Orthorhombic Zr4MoCN4 from first principles

This crystal was derived from Zr4CrCN4 (Imm2; itself made from ZrN by substitution) by replacing Cr by Mo.

PBEsol: plane-wave DFT (VASP), gave the structure
MACE-MPA-0: machine-learned potential, relaxed for itself

Computing times, on virtual CPUs of a shared Intel Xeon server
Method | k-points | One run
PBEsol (VASP) | 9×9×9 | not given
r2SCAN (VASP) | 9×9×9 | not given
HSE06 (VASP) | 5×5×5 | not given
MACE-MPA-0 | n/a | under 1 s on 1 CPU
PBEsol+DMFT (w2dynamics) | 12×12×12 | 13 min on 8 CPUs
One run is the wall time to compute the 10-atom cell from scratch, at fixed geometry with those k-points, plus any analysis of its bands, orbitals and charges, which differs between methods. DMFT's k-points and times are for primitive cells, which can have fewer atoms, and one run covers its bands and all the iterations of its loop.

The formation energy's elemental references include diamond-cubic C. The density of states is a broadened average over interpolated bands, and can be 20% or more from the value at the Fermi level itself.

The crystal is orthorhombic (Imm2). Its primitive cell in POSCAR format:
Zr4MoCN4
1.0
-3.1824 0 0
0 4.5438 0
1.5912 -2.2719 -7.9984
C N Mo Zr
1 4 1 4
Direct
0.7959 0.7959 0.5919
0.0013 0.0013 0.0026
0.5999 0.5999 0.1998
0.1984 0.1984 0.3968
0.4 0.4 0.7999
0.206 0.706 0.412
0.0014 0.5014 0.0027
0.6031 0.1031 0.2063
0.7963 0.2963 0.5927
0.3976 0.8976 0.7952

At 0 K, MACE-MPA-0 finds no imaginary vibration in a supercell of 80 atoms.

Property | Method and value
Formation energy (eV/atom) | PBEsol gives −1.495, MACE-MPA-0 gives −1.368
Volume per atom (Å³) | PBEsol gives 11.57, MACE-MPA-0 gives 12.00
Bulk modulus (GPa) | MACE-MPA-0 gives 256
Density of states at E_F (states/eV per atom) | PBEsol gives 0.38

It has no band gap in PBEsol, and the states at the Fermi level are mainly Mo d and Zr d. Dynamical mean-field theory (PBEsol+DMFT in w2dynamics; U = 3.7 eV and J = 0.53 eV on Mo d; a static U of 6 eV on N p) describes the paramagnet at 600 K. Such results depend on U and J, and some true Mott insulators stay metals. The paramagnet is a Fermi liquid. It has a mass enhancement of 1.1 and no large unscreened d moment.